Relaxed structures: K2BaSnI6

Hydrostatic pressure was applied to K2BaSnI6. The atoms and the lattice relaxed at each pressure.

K2BaSnI6 (R3), relaxed in HSE06 (VASP):
{"group": "R3", "cell": {"a": 8.714, "c": 22.645}, "sites": [["Ba", "3a", 0, 0, 0.203], ["I", "9b", 0.0494, 0.3373, 0.7732], ["I", "9b", 0.0609, 0.6936, 0.2785], ["K", "3a", 0, 0, 0.495], ["K", "3a", 0, 0, 0.9991], ["Sn", "3a", 0, 0, 0.6995]]}

K2BaSnI6 (R3), relaxed in PBEsol (GPAW):
{"group": "R3", "cell": {"a": 8.622, "c": 22.003}, "sites": [["Ba", "3a", 0, 0, 0.2051], ["I", "9b", 0.0495, 0.3393, 0.7734], ["I", "9b", 0.0597, 0.6878, 0.2777], ["K", "3a", 0, 0, 0.4936], ["K", "3a", 0, 0, 0.9989], ["Sn", "3a", 0, 0, 0.7006]]}

K2BaSnI6 (R3), at 1 GPa, relaxed in HSE06 (VASP):
{"group": "R3", "cell": {"a": 8.611, "c": 21.727}, "sites": [["Ba", "3a", 0, 0, 0.7939], ["I", "9b", 0.0053, 0.3792, 0.5594], ["I", "9b", 0.0171, 0.722, 0.3894], ["K", "3a", 0, 0, 0.0013], ["K", "3a", 0, 0, 0.5076], ["Sn", "3a", 0, 0, 0.2992]]}

K2BaSnI6 (R3), at 1 GPa, relaxed in PBEsol (GPAW):
{"group": "R3", "cell": {"a": 8.569, "c": 20.819}, "sites": [["Ba", "3a", 0, 0, 0.7889], ["I", "9b", 0.0086, 0.7217, 0.3911], ["I", "9b", 0.0086, 0.3816, 0.5583], ["K", "3a", 0, 0, 0.0023], ["K", "3a", 0, 0, 0.512], ["Sn", "3a", 0, 0, 0.2972]]}

K2BaSnI6 (R3), at 1 GPa, relaxed in r2SCAN (VASP):
{"group": "R3", "cell": {"a": 8.595, "c": 21.659}, "sites": [["Ba", "3a", 0, 0, 0.7936], ["I", "9b", 0.0037, 0.3765, 0.5594], ["I", "9b", 0.0121, 0.7179, 0.3903], ["K", "3a", 0, 0, 0.5069], ["K", "3a", 0, 0, 0.9993], ["Sn", "3a", 0, 0, 0.2998]]}

K2BaSnI6 (R3), at 2 GPa, relaxed in HSE06 (VASP):
{"group": "R3", "cell": {"a": 8.6, "c": 20.549}, "sites": [["Ba", "3a", 0, 0, 0.7878], ["I", "9b", 0.0082, 0.7205, 0.391], ["I", "9b", 0.0092, 0.38, 0.5579], ["K", "3a", 0, 0, 0.0036], ["K", "3a", 0, 0, 0.5136], ["Sn", "3a", 0, 0, 0.2966]]}

K2BaSnI6 (R3), at 2 GPa, relaxed in PBEsol (GPAW):
{"group": "R3", "cell": {"a": 8.592, "c": 19.405}, "sites": [["Ba", "3a", 0, 0, 0.7797], ["I", "9b", 0.001, 0.7224, 0.393], ["I", "9b", 0.0156, 0.3832, 0.5565], ["K", "3a", 0, 0, 0.0073], ["K", "3a", 0, 0, 0.5201], ["Sn", "3a", 0, 0, 0.2928]]}

K2BaSnI6 (R3), at 2 GPa, relaxed in r2SCAN (VASP):
{"group": "R3", "cell": {"a": 8.585, "c": 20.547}, "sites": [["Ba", "3a", 0, 0, 0.7872], ["I", "9b", 0.003, 0.7164, 0.3921], ["I", "9b", 0.0074, 0.3781, 0.5578], ["K", "3a", 0, 0, 0.001], ["K", "3a", 0, 0, 0.513], ["Sn", "3a", 0, 0, 0.2975]]}

K2BaSnI6 (R3), at 4 GPa, relaxed in HSE06 (VASP):
{"group": "R3", "cell": {"a": 8.69, "c": 17.94}, "sites": [["Ba", "3a", 0, 0, 0.7715], ["I", "9b", 0.0045, 0.7284, 0.3907], ["I", "9b", 0.0214, 0.3049, 0.8909], ["K", "3a", 0, 0, 0.0224], ["K", "3a", 0, 0, 0.5256], ["Sn", "3a", 0, 0, 0.2842]]}

K2BaSnI6 (R3), at 4 GPa, relaxed in PBEsol (GPAW):
{"group": "R3", "cell": {"a": 8.649, "c": 17.046}, "sites": [["Ba", "3a", 0, 0, 0.7639], ["I", "9b", 0.0012, 0.7295, 0.3913], ["I", "9b", 0.0161, 0.2983, 0.8913], ["K", "3a", 0, 0, 0.0293], ["K", "3a", 0, 0, 0.5284], ["Sn", "3a", 0, 0, 0.2791]]}

K2BaSnI6 (R3), at 4 GPa, relaxed in r2SCAN (VASP):
{"group": "R3", "cell": {"a": 8.737, "c": 17.621}, "sites": [["Ba", "3a", 0, 0, 0.7684], ["I", "9b", 0.0032, 0.7286, 0.3906], ["I", "9b", 0.018, 0.3018, 0.8913], ["K", "3a", 0, 0, 0.0259], ["K", "3a", 0, 0, 0.5264], ["Sn", "3a", 0, 0, 0.2821]]}
